Relaxed structures: ZrTi3Se8

Sheets with different numbers of (0001) layers were taken from layered ZrTi3Se8, stacked as in the bulk. Each sheet stands free in vacuum, and its atoms and in-plane lattice relaxed.

A sheet of ZrTi3Se8 (R-3m), 1 layer, relaxed in r2SCAN+D3(BJ):
12
Lattice="7.2134 0 0 -3.6067 6.247 0 0 0 16.1526" pbc="T T F"
Se 0 2.159 6.528
Se -1.737 5.167 6.528
Se 1.737 5.167 6.528
Se 3.607 2.082 6.579
Zr 0 0 8.076
Ti 3.607 0 8.076
Ti -1.803 3.124 8.076
Ti 1.803 3.124 8.076
Se 1.87 1.08 9.624
Se 5.343 1.08 9.624
Se 3.607 4.088 9.624
Se 0 4.165 9.574

A sheet of ZrTi3Se8 (R-3m), 1 layer, relaxed in rVV10:
12
Lattice="7.2761 0 0 -3.638 6.3013 0 0 0 16.1526" pbc="T T F"
Se 0 2.177 6.497
Se -1.753 5.213 6.497
Se 1.753 5.213 6.497
Se 3.638 2.1 6.55
Zr 0 0 8.076
Ti 3.638 0 8.076
Ti -1.819 3.151 8.076
Ti 1.819 3.151 8.076
Se 0 4.201 9.603
Se 1.885 1.088 9.655
Se 5.391 1.088 9.655
Se 3.638 4.125 9.655

A sheet of ZrTi3Se8 (R-3m), 2 layers, relaxed in r2SCAN+D3(BJ):
24
Lattice="7.2067 0 0 -3.6033 6.2412 0 0 0 22.4479" pbc="T T F"
Se 0 2.16 6.537
Se -1.733 5.161 6.537
Se 1.733 5.161 6.537
Se 3.603 2.08 6.589
Zr 0 0 8.08
Ti 3.603 0.001 8.09
Ti -1.802 3.12 8.09
Ti 1.802 3.12 8.09
Se 1.866 1.077 9.632
Se 5.341 1.077 9.632
Se 3.603 4.086 9.632
Se 0 4.161 9.587
Se 3.603 0.074 12.816
Se 1.866 3.083 12.816
Se 5.341 3.083 12.816
Se 0 0 12.861
Ti 1.802 1.04 14.358
Ti 5.405 1.04 14.358
Zr 0 4.161 14.368
Ti 3.603 4.16 14.358
Se 0 2.001 15.911
Se 3.603 2.08 15.859
Se -1.87 5.241 15.911
Se 1.87 5.241 15.911

A sheet of ZrTi3Se8 (R-3m), 2 layers, relaxed in rVV10:
24
Lattice="7.2765 0 0 -3.6383 6.3016 0 0 0 22.4479" pbc="T T F"
Se 3.638 2.101 6.54
Se 0 2.18 6.485
Se -1.75 5.212 6.485
Se 1.75 5.212 6.485
Zr 0 0 8.056
Ti 3.638 0.001 8.07
Ti 1.82 3.15 8.07
Ti 5.457 3.15 8.07
Se 1.882 1.086 9.643
Se 5.395 1.086 9.643
Se 3.638 4.129 9.643
Se 0 4.201 9.598
Se 3.638 0.072 12.805
Se 1.882 3.115 12.805
Se 5.395 3.115 12.805
Se 0 0 12.85
Ti 1.82 1.051 14.378
Ti 5.457 1.051 14.378
Zr 0 4.201 14.392
Ti 3.638 4.2 14.378
Se 3.638 2.101 15.907
Se 0 2.021 15.962
Se -1.888 5.291 15.962
Se 1.888 5.291 15.962
